Orthorhombic Li4SiCPN3 from first principles

This crystal was derived from Li2CN2 (I4/mmm) by replacing 25% of the N by P in an ordered pattern, then replacing 50% of the C by Si in an ordered pattern.

Method
We optimised the atoms and lattice with plane-wave PBEsol in VASP, keeping the symmetry. We then ran the hybrid HSE06 (Quantum ESPRESSO) on the result. For comparison we relaxed it with the machine-learned potential PET-OMat-S.

Computing times, on virtual CPUs of a shared server
Method | k-points | One run
PBEsol (VASP) | 5×5×4 | not given
r2SCAN (VASP) | 5×5×4 | not given
HSE06 (Quantum ESPRESSO) | 3×3×3 | 7 min on 8 CPUs
PET-OMat-S | n/a | under 1 s on 1 CPU
One run is the wall time to compute the 10-atom cell from scratch, at fixed geometry with those k-points, plus any analysis of its bands, orbitals and charges, which differs between methods.

A machine-learned potential finds that this structure, once disturbed, distorts and gains at least 45 meV per atom. The HSE06 k-mesh misses a band edge, which was reached by a step of 0.36 eV along the PBEsol bands. The formation energy's elemental references include diamond-cubic C and orthorhombic P.

Structure
The crystal is orthorhombic (Amm2). Its primitive cell in POSCAR format:
Li4SiCPN3
1.0
-2.1205 -2.1205 -4.7032
2.1205 2.1205 -4.7032
4.0599 -4.0599 0
Li Si C P N
4 1 1 1 3
Direct
0.4647 0.0414 0.2716
0.0414 0.4647 0.7284
0.0414 0.4647 0.2716
0.4647 0.0414 0.7284
0.0225 0.0225 0
0.4885 0.4885 0.5
0.8094 0.8094 0
0.3545 0.3545 0.5
0.6195 0.6195 0.5
0.1934 0.1934 0

Properties
Property | PBEsol | HSE06 | PET-OMat-S
Band gap (eV) | 1.40 | 2.32 | n/a
Formation energy (eV/atom) | −0.360 | n/a | −0.404
Volume per atom (Å³) | 16.20 | n/a | 16.70
Harmonic-mean electron mass (m_e) | 0.597 | n/a | n/a

In PBEsol the gap is indirect; the valence edge is mainly N p and P p.

Stability
At 0 K, PBEsol finds it unstable, with imaginary vibration at the zone centre (down to 161i cm⁻¹).